Relaxed structures: TiO2

In TiO2, one Ti atom in 8 was replaced by Ce or Gd. All runs used one cell of 24 atoms, in which the atoms and the lattice relaxed.

Ce substituting for Ti in TiO2 (Pbcn), 1 in 8, relaxed in PBEsol:
24
Lattice="-4.5779 0 -4.916 4.7039 0 -5.0331 4.6409 -5.5483 -0.0585" pbc="T T T"
Ti 0.066 -1.035 -8.807
Ti 2.431 -3.706 -8.735
O 3.63 -4.974 -8.104
O 3.517 -2.211 -7.81
O 1.187 -0.712 -7.201
O 1.368 -3.457 -7.067
Ce 4.72 -4.487 -6.277
Ti 2.351 -1.793 -6.237
O 3.647 -0.65 -5.496
O -1.211 -3.457 -5.37
O 3.298 -3.254 -5.276
O -1.029 -0.712 -5.235
O 5.923 -2.211 -4.744
O 1.102 -4.889 -4.59
O 1.251 -2.06 -4.614
O 5.809 -4.974 -4.449
Ti 2.368 -3.783 -3.76
Ti 0.092 -1.035 -3.629
O 3.634 -4.889 -2.93
O 3.484 -2.06 -2.906
O 1.438 -3.254 -2.245
O 1.089 -0.65 -2.024
Ti 4.657 -4.534 -1.302
Ti 2.384 -1.793 -1.284

Gd substituting for Ti in TiO2 (Pbcn), 1 in 8, spin-polarized, relaxed in PBEsol:
24
Lattice="-4.5721 0 -4.9127 4.7056 0 -5.0377 4.6388 -5.5515 -0.0625" pbc="T T T"
Ti 0.123 -1.026 -8.792
Ti 2.436 -3.699 -8.738
O 3.625 -4.985 -8.137
O 3.52 -2.212 -7.821
O 1.203 -0.734 -7.207
O 1.369 -3.462 -7.065
Gd 4.722 -4.51 -6.282
Ti 2.365 -1.8 -6.214
O 3.663 -0.644 -5.503
O -1.202 -3.462 -5.373
O 3.282 -3.259 -5.289
O -1.036 -0.734 -5.231
O 5.925 -2.212 -4.742
O 1.099 -4.888 -4.58
O 1.257 -2.043 -4.605
O 5.819 -4.985 -4.426
Ti 2.369 -3.754 -3.763
Ti 0.044 -1.026 -3.646
O 3.64 -4.888 -2.945
O 3.482 -2.043 -2.92
O 1.457 -3.259 -2.236
O 1.076 -0.644 -2.022
Ti 4.656 -4.547 -1.306
Ti 2.374 -1.8 -1.311
